Relaxed structures: Fe2AsCl

Sheets with different numbers of (001) layers were taken from layered Fe2AsCl, stacked as in the bulk. Each sheet stands free in vacuum, and its atoms and in-plane lattice relaxed.

A sheet of Fe2AsCl (P4mm), 3 layers, spin-polarized, relaxed in rev-vdW-DF2 (VASP):
12
Lattice="3.4302 0 0 0 3.4302 0 0 0 28.42" pbc="T T F"
As 1.715 1.715 6.461
Fe 1.715 0 8.178
Fe 0 1.715 8.178
Cl 0 0 9.895
As 1.715 1.715 12.495
Fe 1.715 0 14.204
Fe 0 1.715 14.204
Cl 0 0 15.916
As 1.715 1.715 18.527
Fe 1.715 0 20.24
Fe 0 1.715 20.24
Cl 0 0 21.969

A sheet of Fe2AsCl (P4mm), 4 layers, spin-polarized, relaxed in rev-vdW-DF2 (VASP):
16
Lattice="3.4315 0 0 0 3.4315 0 0 0 34.4215" pbc="T T F"
As 1.716 1.716 6.435
Fe 1.716 0 8.152
Fe 0 1.716 8.152
Cl 0 0 9.87
As 1.716 1.716 12.48
Fe 1.716 0 14.189
Fe 0 1.716 14.189
Cl 0 0 15.902
As 1.716 1.716 18.514
Fe 1.716 0 20.223
Fe 0 1.716 20.223
Cl 0 0 21.935
As 1.716 1.716 24.555
Fe 1.716 0 26.268
Fe 0 1.716 26.268
Cl 0 0 27.997
